Crystal record: CrAg2 (Cmcm)

This crystal was derived from CrPt2 (Cmcm) by replacing Pt by Ag.

How was it computed?
The geometry is from r2SCAN (VASP, 450 eV cutoff) under symmetry constraints. Single-point runs followed with SOGGA (VASP). Values from PBEsol (VASP) and the machine-learned potential SevenNet-0 follow a separate relaxation.

Computing times, on virtual CPUs of a shared Intel Xeon server
Method | k-points | One run
r2SCAN (VASP) | 10×10×9 | not given
r2SCAN (GPAW) | 10×10×9 | 15 min on 8 CPUs
PBEsol (VASP) | 10×10×9 | not given
SOGGA (VASP) | 10×10×9 | not given
SevenNet-0 | n/a | under 1 s on 1 CPU
PBEsol+DMFT (w2dynamics) | 10×8×10 | not given
One run is the wall time to compute the 6-atom cell from scratch, at fixed geometry with those k-points, plus any analysis of its bands, orbitals and charges, which differs between methods. DMFT's k-points and times are for primitive cells, which can have fewer atoms, and one run covers its bands and all the iterations of its loop.

r2SCAN tends to overstate a metal's moments. SOGGA is a GGA for solids, which keeps the gradient expansion to second order. The density of states is a broadened average over interpolated bands, and can be 20% or more from the value at the Fermi level itself. Bulk CrAg2 was computed with parallel spins. At its relaxed geometry under PBEsol, one antiparallel start ends about 195 meV per magnetic atom lower, so the moment, gap and stability given are not the ground state's.

Where are the atoms?
The crystal is orthorhombic (Cmcm). Its primitive cell in extended XYZ format, in Å:
6
Lattice="1.998 -6.2207 0 1.998 6.2207 0 0 0 4.1575" pbc="T T T"
Cr 1.998 -5.138 3.118
Cr 1.998 5.138 1.039
Ag 1.998 -1.009 3.118
Ag 1.998 1.009 1.039
Ag 1.998 3.124 3.118
Ag 1.998 -3.124 1.039

What is known of its stability?
At 0 K, SevenNet-0 finds no imaginary vibration in a supercell of 48 atoms. In r2SCAN it is unstable against its elements.

What does the calculation predict?
Formation energy (eV/atom): r2SCAN gives 0.252, PBEsol gives 0.457, SevenNet-0 gives 0.322
Spin moment per atom (μB): r2SCAN gives 1.47, PBEsol gives 1.35, SOGGA gives 1.39
Volume per atom (Å³): r2SCAN gives 17.22, PBEsol gives 16.29, SevenNet-0 gives 17.47
Bulk modulus (GPa): SevenNet-0 gives 75
Density of states at E_F (states/eV per atom): r2SCAN gives 0.43, PBEsol gives 0.58, SOGGA gives 0.56

It has no band gap in r2SCAN. Dynamical mean-field theory (PBEsol+DMFT in w2dynamics; U = 4.5 eV and J = 0.7 eV on Cr d) describes the paramagnet at 600 K. Such results depend on U and J. The paramagnet is a bad metal, in which d electrons of Cr scatter too strongly to form quasiparticles, so it has no mass enhancement. It has unscreened d moments of up to 4.6 μB.